Magnetic moments of ScCoNi2 (R-3m)

The starting structure is that of TaCo3 (R-3m), with the Co on one of its sites replaced by Ni, and Ta replaced by Sc.

VASP relaxed the atoms and the lattice in PBE, with PBE PAW potentials (Sc_sv, Co, Ni_pv), a 520 eV cutoff, Gaussian smearing of 0.1 eV and 6×6×6 k-points along the computed cell's own vectors. The spins are collinear and spin–orbit coupling is left out, so no moment has an orbital part. An atom's moment is the part within a sphere round it, so the atoms' moments needn't add up to the cell's. In a test, such moments on V to Ni lay typically 0.2 to 0.4 μB from measured ordered moments. In a test, a search of spin orders like the one below ended with antiparallel spins for three in four known antiferromagnets, and with parallel ones for seven in eight ferromagnets.

Computing times, on virtual CPUs of a shared server
Method | k-points | Work | Runs | Total CPU time
PBE (VASP) | 6×6×6 | 1 cell of 12 atoms, relaxed | 5 | 8.1 h
A total includes any relaxation, mostly from another method's geometry, and further runs for band edges, spin states, other properties or references, whose cells and meshes can differ.

The PBE formation energy is against the pure elements, each relaxed by the same method, and has no fitted corrections. In a test on known compounds, such values lay typically 0.05 eV per atom from measured enthalpies, and over 0.18 in one case of ten. It doesn't show whether the crystal is stable against other compounds.

Property | Method and value
Net spin moment of the 12-atom cell | PBE gives 4.84 μB
Formation energy | PBE gives −0.277 eV/atom
Volume | PBE gives 12.85 Å³ per atom

In PBE the state given has parallel spins, and no gap or one of under 0.1 eV. Its spins started with sizes of 2.5 μB on Co and 1.5 μB on Ni. The crystal was first relaxed from a start with parallel spins, and two other patterns of signs were then tried at that geometry. The first state is the one given. The nearest other had antiparallel spins that cancel, and lay 10 meV per atom of Co above it. So small a difference leaves the true order open. The relaxation kept the symmetry of the atoms and their starting spins. Any distortions of under 0.02 Å were then averaged out.

The crystal is trigonal, R-3m (No. 166, hexagonal axes), with a = 5.263 Å, c = 19.280 Å. These and the sites are of the conventional cell, and the computed one has 12 atoms.

Element | Site | Position | Spin moment in PBE (μB)
Sc | 3a | 0, 0, 0 | −0.16
Sc | 6c | 0, 0, 0.2179 | −0.11
Co | 9e | 0, 1/2, 0 | 1.30
Ni | 18h | 0.1786, 0.3572, 0.1096 | 0.27